Relaxed structures: Ir2PtNiSi4

In Ir2PtNiSi4, a fraction x of the Ir atoms was replaced by Ru. Every composition used one cell of 16 atoms with 4 of these sites, and the atoms and the lattice relaxed.

Ir2PtNiSi4 (Amm2), relaxed in r2SCAN (VASP):
{"group": "Amm2", "cell": {"a": 3.562, "b": 5.947, "c": 10.018}, "sites": [["Ir", "4e", 0.5, 0.2459, 0.1626], ["Ni", "2a", 0, 0, 0.3414], ["Pt", "2a", 0, 0, 0.8429], ["Si", "2a", 0, 0, 0.0823], ["Si", "2a", 0, 0, 0.5737], ["Si", "4e", 0.5, 0.2345, 0.4172]]}

Ir2PtNiSi4 (Amm2), relaxed in N12 (VASP):
{"group": "Amm2", "cell": {"a": 3.536, "b": 5.905, "c": 10.022}, "sites": [["Ir", "4e", 0.5, 0.2465, 0.1622], ["Ni", "2a", 0, 0, 0.3417], ["Pt", "2a", 0, 0, 0.8426], ["Si", "2a", 0, 0, 0.0814], ["Si", "2a", 0, 0, 0.5732], ["Si", "4e", 0.5, 0.2383, 0.4183]]}

RuIr3Pt2Ni2Si8 (Cm), relaxed in PBEsol (VASP):
{"group": "Cm", "cell": {"a": 11.613, "b": 7.097, "c": 5.884, "beta": 120.39}, "sites": [["Ir", "2a", 0.0868, 0, 0.085], ["Ir", "2a", 0.0873, 0.5, 0.5909], ["Ir", "2a", 0.0881, 0.5, 0.0849], ["Ni", "4b", 0.4102, 0.2492, 0.6606], ["Pt", "4b", 0.4087, 0.2497, 0.1583], ["Ru", "2a", 0.0848, 0, 0.5859], ["Si", "2a", 0.3285, 0, 0.8154], ["Si", "2a", 0.3323, 0.5, 0.3459], ["Si", "2a", 0.3326, 0, 0.3464], ["Si", "2a", 0.3331, 0.5, 0.8183], ["Si", "4b", 0.1678, 0.2465, 0.9152], ["Si", "4b", 0.1765, 0.2472, 0.4296]]}

RuIr3Pt2Ni2Si8 (Cm), relaxed in N12 (VASP):
{"group": "Cm", "cell": {"a": 11.641, "b": 7.045, "c": 5.892, "beta": 120.36}, "sites": [["Ir", "2a", 0.0882, 0, 0.0865], ["Ir", "2a", 0.0887, 0.5, 0.5922], ["Ir", "2a", 0.0895, 0.5, 0.0867], ["Ni", "4b", 0.4089, 0.2493, 0.6591], ["Pt", "4b", 0.4075, 0.2496, 0.157], ["Ru", "2a", 0.0861, 0, 0.5871], ["Si", "2a", 0.3282, 0, 0.8175], ["Si", "2a", 0.3315, 0.5, 0.3426], ["Si", "2a", 0.3318, 0, 0.3428], ["Si", "2a", 0.3322, 0.5, 0.8201], ["Si", "4b", 0.1685, 0.247, 0.9168], ["Si", "4b", 0.177, 0.2475, 0.4294]]}

IrRuPtNiSi4 (Ima2), relaxed in PBEsol (VASP):
{"group": "Ima2", "cell": {"a": 7.046, "b": 5.891, "c": 10.032}, "sites": [["Ir", "4b", 0.25, 0.7471, 0.3375], ["Ni", "4a", 0, 0, 0.6611], ["Pt", "4a", 0, 0, 0.1592], ["Ru", "4b", 0.25, 0.2493, 0.8361], ["Si", "4a", 0, 0, 0.4269], ["Si", "4a", 0, 0, 0.9181], ["Si", "4b", 0.25, 0.237, 0.5778], ["Si", "4b", 0.25, 0.7358, 0.0833]]}

IrRuPtNiSi4 (Ima2), relaxed in N12 (VASP):
{"group": "Ima2", "cell": {"a": 6.995, "b": 5.904, "c": 10.062}, "sites": [["Ir", "4b", 0.25, 0.7473, 0.3389], ["Ni", "4a", 0, 0, 0.6596], ["Pt", "4a", 0, 0, 0.158], ["Ru", "4b", 0.25, 0.2495, 0.8373], ["Si", "4a", 0, 0, 0.4273], ["Si", "4a", 0, 0, 0.9188], ["Si", "4b", 0.25, 0.2393, 0.5777], ["Si", "4b", 0.25, 0.7387, 0.0824]]}

IrRu3Pt2Ni2Si8 (Cm), relaxed in PBEsol (VASP):
{"group": "Cm", "cell": {"a": 11.651, "b": 6.981, "c": 5.92, "beta": 120.52}, "sites": [["Ir", "2a", 0.4105, 0.5, 0.9141], ["Ni", "4b", 0.0883, 0.2486, 0.3374], ["Pt", "4b", 0.0903, 0.2495, 0.8409], ["Ru", "2a", 0.4131, 0.5, 0.4115], ["Ru", "2a", 0.4142, 0, 0.9146], ["Ru", "2a", 0.4149, 0, 0.4136], ["Si", "2a", 0.1667, 0.5, 0.6524], ["Si", "2a", 0.1709, 0, 0.184], ["Si", "2a", 0.1715, 0.5, 0.1852], ["Si", "2a", 0.1724, 0, 0.6598], ["Si", "4b", 0.3228, 0.2467, 0.5702], ["Si", "4b", 0.3315, 0.2462, 0.0838]]}

IrRu3Pt2Ni2Si8 (Cm), relaxed in N12 (VASP):
{"group": "Cm", "cell": {"a": 11.701, "b": 6.918, "c": 5.946, "beta": 120.52}, "sites": [["Ir", "2a", 0.4089, 0.5, 0.912], ["Ni", "4b", 0.0901, 0.2486, 0.3392], ["Pt", "4b", 0.0917, 0.2494, 0.8425], ["Ru", "2a", 0.4117, 0.5, 0.4102], ["Ru", "2a", 0.4129, 0, 0.9132], ["Ru", "2a", 0.4135, 0, 0.4123], ["Si", "2a", 0.1674, 0.5, 0.656], ["Si", "2a", 0.1714, 0, 0.182], ["Si", "2a", 0.1716, 0.5, 0.183], ["Si", "2a", 0.1725, 0, 0.6623], ["Si", "4b", 0.3225, 0.2469, 0.5707], ["Si", "4b", 0.3308, 0.2466, 0.0821]]}

Ru2PtNiSi4 (Amm2), relaxed in N12 (VASP):
{"group": "Amm2", "cell": {"a": 3.382, "b": 6.032, "c": 10.144}, "sites": [["Ni", "2a", 0, 0, 0.3403], ["Pt", "2a", 0, 0, 0.8419], ["Ru", "4e", 0.5, 0.2485, 0.1617], ["Si", "2a", 0, 0, 0.0793], ["Si", "2a", 0, 0, 0.5716], ["Si", "4e", 0.5, 0.2388, 0.4217]]}
